Relaxed structures from a DFT study of a vacancy on N's site in InN (P63mc)

They can include metastable forms, forms that only their symmetry keeps from distorting, and reference structures, such as a clean host or a free molecule. Many lattices were held, and may come from another functional.

A supercell with the defect (36 In and 35 N atoms, charge +3), relaxed in r2SCAN:
71
Lattice="10.6553 0 0 5.3277 9.2278 0 0 0 11.4581" pbc="T T T"
N 3.545 2.07 2.134
N 7.105 2.07 2.134
N 5.325 5.124 2.15
N 8.859 5.109 2.134
N 12.446 5.109 2.134
N 7.079 8.192 2.134
N 14.226 8.191 2.134
N 10.652 8.2 2.155
In 5.324 1.023 2.841
In 8.876 7.174 2.841
In 12.428 7.174 2.841
In 3.568 4.11 2.87
In 7.081 4.109 2.87
In 5.325 7.152 2.87
In 2.06 0.857 2.978
In 8.589 0.856 2.978
In 10.652 4.43 2.979
N 5.332 1.029 5.002
N 3.558 4.106 5.023
N 7.106 4.105 5.023
N 5.332 7.178 5.023
N 8.884 7.18 5.002
N 12.436 7.18 5.002
N 1.779 1.029 5.055
N 8.885 1.029 5.055
N 10.659 4.103 5.055
In 3.588 2.079 5.743
In 7.076 2.078 5.743
In 5.332 5.13 5.727
In 8.847 5.146 5.743
In 12.472 5.146 5.743
In 7.103 8.167 5.743
In 10.66 8.206 5.714
In 14.216 8.167 5.743
In 10.66 2.054 5.752
N 10.653 2.048 7.937
N 3.563 2.054 7.895
N 7.086 2.054 7.895
N 5.325 5.124 7.888
N 8.864 5.132 7.895
N 12.441 5.133 7.895
N 7.102 8.184 7.895
N 10.652 8.2 7.879
N 14.203 8.184 7.895
In 1.812 1 8.526
In 8.837 1 8.526
In 10.652 4.144 8.526
In 5.324 1.011 8.585
In 3.558 4.104 8.584
In 7.09 4.104 8.584
In 5.324 7.163 8.584
In 8.886 7.18 8.585
In 12.418 7.18 8.585
N 1.803 1.015 10.745
N 8.86 1.015 10.745
N 10.66 4.131 10.745
N 5.332 1.025 10.757
N 3.558 4.105 10.753
N 7.106 4.106 10.753
N 5.332 7.178 10.753
N 8.887 7.182 10.757
N 12.432 7.182 10.757
In 10.66 2.054 11.002
In 3.569 2.066 11.411
In 7.095 2.066 11.411
In 5.332 5.13 11.435
In 8.867 5.135 11.411
In 12.452 5.135 11.411
In 7.104 8.189 11.411
In 10.66 8.206 11.433
In 14.215 8.19 11.411

A supercell with the defect (96 In and 95 N atoms, charge +3), relaxed in r2SCAN:
191
Lattice="14.2071 0 0 7.1036 12.3037 0 0 0 17.1871" pbc="T T T"
N 3.565 2.07 2.14
N 7.103 2.071 2.135
N 10.641 2.071 2.141
N 5.323 5.124 2.15
N 12.405 5.128 2.14
N 16.007 5.128 2.14
N 7.103 8.203 2.15
N 10.637 8.191 2.135
N 17.777 8.191 2.135
N 8.868 11.254 2.14
N 19.546 11.255 2.14
N 8.881 5.125 2.15
N 14.207 8.194 2.153
N 12.425 11.282 2.153
N 15.99 11.282 2.153
In 5.379 1.022 2.85
In 14.207 10.253 2.845
In 8.827 1.023 2.85
In 3.572 4.113 2.877
In 7.102 4.115 2.851
In 10.631 4.114 2.878
In 5.339 7.169 2.851
In 8.867 7.17 2.851
In 12.407 7.223 2.851
In 16.006 7.222 2.85
In 7.103 10.225 2.877
In 10.684 10.209 2.851
In 17.731 10.209 2.85
In 2.093 0.84 2.973
In 12.112 0.841 2.974
In 14.205 4.468 2.974
N 1.779 1.024 5.044
N 5.322 1.029 5.015
N 8.888 1.029 5.015
N 12.429 1.024 5.044
N 3.552 4.102 5.035
N 7.104 4.101 5.018
N 10.657 4.102 5.035
N 14.207 4.106 5.045
N 5.327 7.179 5.018
N 8.882 7.179 5.018
N 12.433 7.172 5.016
N 15.983 7.172 5.015
N 7.105 10.254 5.035
N 10.651 10.259 5.015
N 14.209 10.255 5.012
N 17.766 10.259 5.015
In 7.105 2.055 5.724
In 14.208 2.052 5.736
In 5.339 5.134 5.726
In 8.869 5.134 5.726
In 7.104 8.191 5.726
In 10.653 8.202 5.725
In 14.208 8.208 5.719
In 17.763 8.202 5.724
In 12.436 11.278 5.719
In 15.982 11.278 5.719
In 3.581 2.071 5.765
In 10.629 2.072 5.765
In 12.401 5.143 5.765
In 16.015 5.143 5.765
In 8.878 11.245 5.765
In 19.539 11.245 5.765
N 3.547 2.048 7.914
N 7.103 2.05 7.887
N 10.659 2.048 7.914
N 14.206 2.05 7.888
N 5.327 5.126 7.89
N 8.878 5.126 7.89
N 12.434 5.124 7.915
N 15.978 5.124 7.914
N 7.103 8.201 7.89
N 10.655 8.202 7.888
N 14.206 8.202 7.883
N 17.758 8.202 7.887
N 8.878 11.282 7.914
N 12.43 11.278 7.883
N 15.983 11.278 7.883
N 19.535 11.282 7.914
In 1.771 1.027 8.613
In 5.334 1.018 8.59
In 8.871 1.019 8.59
In 12.434 1.027 8.613
In 3.559 4.106 8.598
In 7.102 4.1 8.586
In 10.646 4.106 8.598
In 14.206 4.096 8.613
In 5.326 7.177 8.586
In 8.879 7.177 8.586
In 12.433 7.187 8.59
In 15.98 7.187 8.59
In 7.103 10.243 8.598
In 10.664 10.25 8.59
In 17.749 10.25 8.59
In 14.207 10.253 8.58
N 14.209 10.254 10.749
N 1.77 1.03 10.787
N 5.332 1.023 10.755
N 8.877 1.023 10.756
N 12.439 1.03 10.787
N 3.556 4.104 10.761
N 7.104 4.101 10.753
N 10.653 4.105 10.762
N 14.208 4.094 10.787
N 5.328 7.179 10.753
N 8.881 7.179 10.753
N 12.433 7.183 10.756
N 15.983 7.183 10.756
N 7.105 10.25 10.761
N 10.661 10.253 10.756
N 17.756 10.253 10.756
In 3.565 2.055 11.436
In 7.104 2.054 11.443
In 10.644 2.055 11.436
In 5.334 5.131 11.443
In 8.874 5.131 11.443
In 12.423 5.137 11.436
In 15.993 5.137 11.436
In 7.104 8.196 11.443
In 10.654 8.202 11.443
In 14.208 8.208 11.444
In 17.762 8.203 11.443
In 8.884 11.267 11.436
In 12.436 11.277 11.444
In 15.98 11.277 11.444
In 19.533 11.267 11.436
In 14.208 2.052 11.491
N 3.57 2.056 13.614
N 7.103 2.054 13.616
N 10.636 2.057 13.614
N 5.329 5.127 13.615
N 8.875 5.127 13.615
N 12.414 5.139 13.614
N 15.998 5.139 13.614
N 7.103 8.197 13.615
N 10.651 8.199 13.616
N 14.207 8.204 13.618
N 17.762 8.199 13.616
N 8.883 11.256 13.614
N 12.432 11.276 13.618
N 15.981 11.277 13.618
N 19.531 11.257 13.614
N 14.207 2.05 13.719
In 1.829 0.993 14.244
In 12.377 0.993 14.244
In 14.206 4.163 14.245
In 5.341 1.02 14.297
In 8.865 1.02 14.297
In 3.561 4.106 14.295
In 7.102 4.104 14.298
In 10.644 4.107 14.295
In 5.33 7.174 14.298
In 8.876 7.175 14.298
In 12.428 7.191 14.297
In 15.985 7.191 14.297
In 7.103 10.239 14.295
In 10.666 10.243 14.297
In 17.748 10.243 14.297
In 14.207 10.253 14.303
N 1.807 1.007 16.477
N 5.331 1.023 16.477
N 8.88 1.023 16.477
N 12.403 1.008 16.477
N 3.554 4.102 16.476
N 7.104 4.105 16.474
N 10.655 4.103 16.477
N 14.208 4.137 16.478
N 5.331 7.176 16.474
N 8.879 7.176 16.474
N 12.435 7.181 16.477
N 15.982 7.181 16.477
N 7.105 10.251 16.476
N 10.661 10.253 16.477
N 14.209 10.254 16.481
N 17.757 10.254 16.477
In 14.208 2.051 16.682
In 3.575 2.062 17.144
In 7.105 2.058 17.145
In 10.634 2.063 17.145
In 12.411 5.141 17.144
In 16.005 5.141 17.144
In 10.651 8.2 17.145
In 17.766 8.2 17.145
In 8.882 11.252 17.144
In 19.536 11.253 17.144
In 5.335 5.131 17.161
In 8.873 5.131 17.161
In 7.105 8.194 17.16
In 14.209 8.207 17.16
In 12.436 11.277 17.16
In 15.982 11.278 17.16

A supercell with the defect (36 In and 35 N atoms, charge +3), relaxed in HSE06 with r2SCAN's correction to the forces for the k-mesh:
71
Lattice="10.6243 0 0 5.3121 9.2009 0 0 0 11.4247" pbc="T T T"
N 3.533 2.064 2.13
N 7.086 2.063 2.129
N 5.31 5.109 2.147
N 8.836 5.093 2.13
N 12.408 5.093 2.129
N 7.059 8.171 2.13
N 10.621 8.175 2.15
N 14.184 8.17 2.13
In 5.309 1.021 2.83
In 8.848 7.152 2.83
In 12.393 7.152 2.83
In 3.557 4.098 2.862
In 7.061 4.097 2.862
In 5.309 7.132 2.863
In 2.076 0.842 2.982
In 8.542 0.841 2.982
In 10.621 4.442 2.981
N 1.775 1.025 5.042
N 5.316 1.026 4.985
N 8.858 1.025 5.042
N 3.548 4.094 5.009
N 7.085 4.093 5.009
N 10.629 4.092 5.041
N 5.316 7.157 5.009
N 8.858 7.159 4.985
N 12.399 7.159 4.986
In 10.628 2.048 5.734
In 3.579 2.073 5.728
In 7.053 2.073 5.728
In 5.317 5.115 5.711
In 8.819 5.131 5.728
In 12.438 5.131 5.728
In 7.082 8.141 5.729
In 14.175 8.141 5.729
In 10.628 8.182 5.696
N 3.555 2.049 7.871
N 7.064 2.049 7.871
N 10.622 2.042 7.916
N 5.309 5.109 7.866
N 8.837 5.118 7.871
N 12.406 5.119 7.871
N 7.082 8.159 7.872
N 10.621 8.175 7.856
N 14.162 8.159 7.872
In 1.812 0.995 8.496
In 8.806 0.994 8.495
In 10.621 4.138 8.495
In 5.309 1.007 8.561
In 3.549 4.093 8.56
In 7.069 4.092 8.56
In 5.309 7.141 8.561
In 8.86 7.159 8.561
In 12.382 7.16 8.561
N 1.797 1.013 10.709
N 5.316 1.022 10.728
N 8.835 1.013 10.709
N 3.547 4.094 10.724
N 7.085 4.094 10.723
N 10.628 4.118 10.709
N 5.316 7.158 10.724
N 8.86 7.161 10.728
N 12.396 7.161 10.728
In 10.628 2.049 10.93
In 3.557 2.06 11.377
In 7.076 2.06 11.376
In 5.316 5.116 11.404
In 8.842 5.119 11.376
In 12.415 5.119 11.376
In 7.083 8.167 11.377
In 10.628 8.182 11.4
In 14.174 8.168 11.377

A supercell with the defect (36 In and 35 N atoms, charge +3), relaxed in PBEsol with r2SCAN's correction to the forces for the k-mesh:
71
Lattice="10.6145 0 0 5.3072 9.1924 0 0 0 11.4318" pbc="T T T"
N 3.532 2.064 2.126
N 7.076 2.064 2.126
N 5.304 5.103 2.144
N 8.822 5.089 2.126
N 12.4 5.088 2.126
N 7.05 8.158 2.125
N 10.611 8.168 2.148
N 14.172 8.157 2.126
In 5.304 1.019 2.837
In 8.841 7.147 2.836
In 12.38 7.146 2.837
In 3.554 4.094 2.867
In 7.053 4.094 2.867
In 5.304 7.124 2.866
In 2.052 0.853 2.971
In 8.555 0.852 2.972
In 10.61 4.414 2.972
N 1.773 1.025 5.043
N 5.311 1.025 4.991
N 8.849 1.025 5.044
N 3.544 4.09 5.013
N 7.079 4.09 5.013
N 10.618 4.089 5.044
N 5.312 7.151 5.012
N 8.85 7.153 4.991
N 12.388 7.153 4.991
In 10.619 2.047 5.736
In 3.573 2.07 5.731
In 7.05 2.07 5.731
In 5.311 5.111 5.716
In 8.814 5.127 5.731
In 12.423 5.126 5.731
In 7.076 8.137 5.731
In 14.162 8.137 5.731
In 10.619 8.176 5.701
N 3.549 2.046 7.876
N 7.059 2.046 7.876
N 10.612 2.04 7.913
N 5.304 5.103 7.869
N 8.829 5.113 7.876
N 12.393 5.113 7.876
N 7.075 8.152 7.876
N 10.611 8.168 7.859
N 14.149 8.152 7.876
In 1.804 0.997 8.508
In 8.805 0.997 8.508
In 10.611 4.126 8.508
In 5.304 1.006 8.566
In 3.544 4.088 8.565
In 7.063 4.088 8.565
In 5.304 7.135 8.565
In 8.852 7.153 8.566
In 12.37 7.153 8.566
N 1.798 1.01 10.718
N 5.312 1.021 10.73
N 8.825 1.01 10.719
N 3.546 4.09 10.726
N 7.078 4.091 10.726
N 10.619 4.117 10.719
N 5.312 7.149 10.726
N 8.854 7.155 10.73
N 12.385 7.155 10.73
In 10.619 2.047 10.982
In 3.556 2.059 11.385
In 7.068 2.059 11.386
In 5.312 5.111 11.411
In 8.833 5.117 11.385
In 12.405 5.116 11.386
In 7.077 8.157 11.385
In 10.619 8.175 11.409
In 14.161 8.157 11.385
